Relaxed structures: W3MoGe3Si5

The amount of Zn in W3MoGe3Si5 was varied, by putting it in place of one Ge atom (next to 1 Ge, 4 Si and 5 W) in cells of 36 and 24 atoms. In each cell the atoms and the lattice relaxed.

W3MoGe3Si5 (Cm), relaxed in LAK (VASP):
{"group": "Cm", "cell": {"a": 7.966, "b": 4.622, "c": 9.254, "beta": 90.03}, "sites": [["Ge", "2a", 0.1678, 0, 0.7465], ["Ge", "2a", 0.3322, 0.5, 0.2499], ["Ge", "2a", 0.3343, 0, 0.0044], ["Mo", "2a", 0.0006, 0.5, 0.2526], ["Si", "2a", 0.1603, 0, 0.2543], ["Si", "2a", 0.162, 0.5, 0.9951], ["Si", "2a", 0.1639, 0.5, 0.504], ["Si", "2a", 0.338, 0, 0.4958], ["Si", "2a", 0.3383, 0.5, 0.75], ["W", "2a", 0.0001, 0, 0.4998], ["W", "2a", 0.003, 0.5, 0.7475], ["W", "2a", 0.4995, 0.5, 0]]}

Zn substituting for Ge (next to 1 Ge, 4 Si and 5 W) in W3MoGe3Si5 (Cm), 11.1% Zn, relaxed in PBE (VASP):
36
Lattice="4.0243 -6.9238 0.0015 -4.0243 -6.9238 -0.0015 -0.0036 0 -9.2362" pbc="T T T"
Si 1.3 -11.559 -9.176
Ge -1.355 -6.924 -9.221
Si 1.308 -6.924 -9.199
Si 1.3 -2.289 -9.176
W -0.003 -11.497 -6.905
Si -1.324 -9.187 -6.928
Ge 1.361 -9.228 -6.893
Zn -2.646 -6.924 -6.899
W 0.07 -6.924 -6.907
Si 2.804 -6.924 -6.927
Si -1.324 -4.661 -6.928
Ge 1.361 -4.619 -6.893
W -0.003 -2.351 -6.905
Si 1.319 -11.563 -4.669
Si 1.319 -2.284 -4.669
Si -1.313 -11.535 -4.578
W -0.001 -9.234 -4.607
Si -1.324 -6.924 -4.635
Si 1.327 -6.924 -4.648
W 4.003 -6.924 -4.578
W -0.001 -4.613 -4.607
Si -1.313 -2.312 -4.578
Mo 0.004 -11.534 -2.333
Ge -1.363 -9.229 -2.306
Si 1.291 -9.234 -2.344
Si -2.719 -6.924 -2.345
Mo -0.002 -6.924 -2.333
Ge 2.662 -6.924 -2.308
Ge -1.363 -4.618 -2.306
Si 1.291 -4.613 -2.344
Mo 0.004 -2.314 -2.333
Ge -1.341 -11.536 -0.042
W -0.003 -9.234 -0.012
W 4.005 -6.924 -0.041
W -0.003 -4.613 -0.012
Ge -1.341 -2.312 -0.042

Zn substituting for Ge (next to 1 Ge, 4 Si and 5 W) in W3MoGe3Si5 (Cm), 16.7% Zn, relaxed in PBE (VASP):
24
Lattice="0 -4.6125 0 -4.0311 2.3062 -0.0017 -0.0078 0 -18.4658" pbc="T T T"
Ge -1.364 -2.306 -18.438
Si -2.726 0 -18.373
Si -1.256 0 -16.156
Zn -2.639 -2.306 -16.128
W -4.009 0 -16.138
Si -1.332 -2.306 -13.878
Si -2.706 0 -13.935
W -0.019 0 -13.797
Si -2.732 -2.306 -11.593
Ge -1.368 0 -11.562
Mo -4.031 0 -11.549
Ge -1.348 -2.306 -9.287
Si -2.732 0 -9.21
W -0.01 0 -9.225
Ge -2.677 -2.306 -6.895
W -4.014 0 -6.904
Si -1.315 0 -6.926
Si -1.318 -2.306 -4.564
Si -2.714 0 -4.636
W -0.007 0 -4.622
Mo -0.003 -2.306 -2.35
Si -2.735 -2.306 -2.33
Ge -1.372 0 -2.284
W -0.014 0 -0.059

Zn substituting for Ge (next to 1 Ge, 4 Si and 5 W) in W3MoGe3Si5 (Cm), 16.7% Zn, relaxed in LAK (VASP):
24
Lattice="0 -4.6085 0 -4.0077 2.3043 -0.0016 -0.0074 0 -18.4463" pbc="T T T"
Ge -1.356 -2.304 -18.419
Si -2.71 0 -18.347
Zn -2.629 -2.304 -16.106
W -3.988 0 -16.12
Si -1.253 0 -16.139
Si -1.324 -2.304 -13.863
Si -2.69 0 -13.926
W -0.021 0 -13.782
Si -2.717 -2.304 -11.582
Mo -4.007 0 -11.537
Ge -1.357 0 -11.549
Ge -1.338 -2.304 -9.272
Si -2.714 0 -9.194
W -0.007 0 -9.213
Ge -2.662 -2.304 -6.887
W -3.989 0 -6.897
Si -1.304 0 -6.918
Si -1.309 -2.304 -4.564
Si -2.696 0 -4.637
W -0.005 0 -4.62
Si -2.72 -2.304 -2.331
Mo -0.004 -2.304 -2.35
Ge -1.362 0 -2.285
W -0.016 0 -0.059
